HoDy2Ni (Pnma)

The starting structure is that of Ho3Ni (Pnma), with the Ho on one of its sites replaced by Dy.

VASP relaxed the atoms and the lattice in PBE, with PBE PAW potentials (Ni_pv, Dy_3, Ho_3), a 520 eV cutoff, Gaussian smearing of 0.1 eV and 4×3×4 k-points along the computed cell's own vectors. The spins are collinear and spin–orbit coupling is left out, so no moment has an orbital part. An atom's moment is the part within a sphere round it, so the atoms' moments needn't add up to the cell's.

Computing times, on virtual CPUs of a shared Intel Xeon server
Method | k-points | Work | Runs | Total CPU time
PBE (VASP) | 4×3×4 | 1 cell of 16 atoms, relaxed | 5 | 3.7 h
A total includes any relaxation, mostly from another method's geometry, and further runs for band edges, spin states, other properties or references, whose cells and meshes can differ.

The 4f electrons of Dy are frozen in the core, as in Dy³⁺, so no computed moment includes theirs. By Hund's rules the free ion has 10 μB, from spin and orbit together, and a crystal's field can lower that. The 4f electrons of Ho are frozen in the core, as in Ho³⁺, so no computed moment includes theirs. By Hund's rules the free ion has 10 μB, from spin and orbit together, and a crystal's field can lower that. The PBE formation energy is against the pure elements, each relaxed by the same method, and has no fitted corrections. In a test on known compounds, such values lay typically 0.05 eV per atom from measured enthalpies, and over 0.18 in one case of ten. It doesn't show whether the crystal is stable against other compounds.

Property | Method and value
Net spin moment of the 16-atom cell, without the 4f electrons of Dy and Ho | PBE gives 0.00 μB
Formation energy | PBE gives −0.259 eV/atom
Volume | PBE gives 25.57 Å³ per atom

In PBE the state given has no atom with a moment of 0.1 μB or more, and no gap or one of under 0.1 eV. Its spins started with sizes of 1.5 μB on Ni. The crystal was first relaxed from a start with parallel spins, and two other patterns of signs were then tried at that geometry. Both ended with much the same moments as the first. An order that wasn't tried may lie lower. The relaxation kept the symmetry of the atoms and their starting spins. Any distortions of under 0.02 Å were then averaged out.

The crystal is orthorhombic, Pnma (No. 62), with a = 6.821 Å, b = 9.545 Å, c = 6.285 Å. These and the sites are of the conventional cell, and the computed one has 16 atoms.

Element | Site | Position | Spin moment in PBE, without the 4f electrons of Dy and Ho (μB)
Ni | 4c | 0.3907, 1/4, 0.4470 | 0.00
Dy | 8d | 0.1794, 0.0662, 0.1774 | 0.00
Ho | 4c | 0.0343, 1/4, 0.6404 | 0.00